Crystal record: Tl2OsCl3Br3 (Fmm2)

This crystal was built from K2OsCl3Br3 (Fmm2; itself made from K2OsCl6 by substitution) by replacing K by Tl.

Method
Structure relaxed by PBEsol in the program GPAW. Relaxed separately: the machine-learned potential MACE-MPA-0.

Computing times, on virtual CPUs of a shared server
Method | k-points | One run
PBEsol (GPAW) | 5×5×5 | 3.5 min on 4 CPUs
r2SCAN (VASP) | 5×5×5 | not given
HSE06 (VASP) | 3×3×3 | not given
MACE-MPA-0 | n/a | under 1 s on 1 CPU
One run is the wall time to compute the 9-atom cell from scratch, at fixed geometry with those k-points, plus any analysis of its bands, orbitals and charges, which differs between methods.

The density of states is a broadened average over interpolated bands, and can be 20% or more from the value at the Fermi level itself. PBEsol often misses the gap of magnetic compounds like this one. The formation energy's elemental references include the Br2 molecule. Bulk Tl2OsCl3Br3 was computed with parallel spins. At its relaxed geometry under PBEsol, one antiparallel start ends about 25 meV per magnetic atom higher, and no other order was tried.

Properties
Property | PBEsol | MACE-MPA-0
Formation energy (eV/atom) | −0.681 | −0.767
Spin moment per atom (μB) | 0.22 | n/a
Volume per atom (Å³) | 26.66 | 31.15
Density of states at E_F (states/eV per atom) | 0.50 | n/a

It has no band gap in PBEsol, and the states at the Fermi level are mainly Os d.

Stability
At 0 K, MACE-MPA-0 finds it unstable, with imaginary vibration at the zone centre (down to 26i cm⁻¹).

Structure
The crystal is orthorhombic (Fmm2). Its primitive cell in JSON:
{"lattice_angstrom": [[0.0, 4.8099, 4.9651], [5.0228, 0.0, 4.9651], [5.0228, 4.8099, 0.0]], "species": ["Cl", "Cl", "Cl", "Tl", "Tl", "Br", "Br", "Br", "Os"], "fractional": [[0.7641, 0.7641, 0.2359], [0.7585, 0.2384, 0.7616], [0.2384, 0.7585, 0.2415], [0.2492, 0.2492, 0.2508], [0.7492, 0.7492, 0.7508], [0.7534, 0.2441, 0.2466], [0.2441, 0.7534, 0.7559], [0.2452, 0.2452, 0.7548], [0.9978, 0.9978, 0.0022]]}